Relaxed structures: MoB2

One point defect at a time was put into MoB2: B vacancy (site 2 of 2); Mo vacancy; O interstitial. The perfect cell has 24 atoms. Its lattice was held, and the atoms relaxed.

A neutral B vacancy (site 2 of 2) in MoB2 (R-3m), 24-atom cell, relaxed in PBEsol (VASP):
{"group": "R3m", "cell": {"a": 6.005, "c": 20.799}, "sites": [["B", "3a", 0, 0, 0.1826], ["B", "3a", 0, 0, 0.3323], ["B", "3a", 0, 0, 0.8174], ["B", "9b", 0, 0.5, 0.8186], ["B", "9b", 0.0008, 0.5004, 0.1815], ["B", "9b", 0.0018, 0.5009, 0.6672], ["B", "9b", 0.0116, 0.5058, 0.3328], ["Mo", "3a", 0, 0, 0.0754], ["Mo", "3a", 0, 0, 0.9251], ["Mo", "9b", 0.1682, 0.3365, 0.4078], ["Mo", "9b", 0.1689, 0.3378, 0.2586]]}

A neutral Mo vacancy in MoB2 (R-3m), 24-atom cell, relaxed in PBEsol (VASP):
{"group": "R3m", "cell": {"a": 6.005, "c": 20.799}, "sites": [["B", "3a", 0, 0, 0.1674], ["B", "3a", 0, 0, 0.3177], ["B", "3a", 0, 0, 0.6788], ["B", "3a", 0, 0, 0.8317], ["B", "9b", 0.001, 0.5005, 0.319], ["B", "9b", 0.0014, 0.5007, 0.6809], ["B", "9b", 0.005, 0.5025, 0.1697], ["B", "9b", 0.1688, 0.3376, 0.1679], ["Mo", "3a", 0, 0, 0.4263], ["Mo", "9b", 0.0004, 0.5002, 0.5736], ["Mo", "9b", 0.1671, 0.3343, 0.7564]]}

A neutral O interstitial in MoB2 (R-3m), 24-atom cell, relaxed in PBEsol (VASP):
{"group": "R3m", "cell": {"a": 6.005, "c": 20.799}, "sites": [["B", "3a", 0, 0, 0.1634], ["B", "3a", 0, 0, 0.3359], ["B", "3a", 0, 0, 0.6708], ["B", "3a", 0, 0, 0.8167], ["B", "9b", 0.167, 0.3341, 0.6643], ["B", "9b", 0.1679, 0.3357, 0.9996], ["B", "9b", 0.1681, 0.3362, 0.5135], ["B", "9b", 0.1773, 0.3546, 0.1466], ["Mo", "3a", 0, 0, 0.0711], ["Mo", "3a", 0, 0, 0.9235], ["Mo", "9b", 0.0003, 0.5002, 0.0742], ["Mo", "9b", 0.1806, 0.3611, 0.2595], ["O", "3a", 0, 0, 0.2271]]}
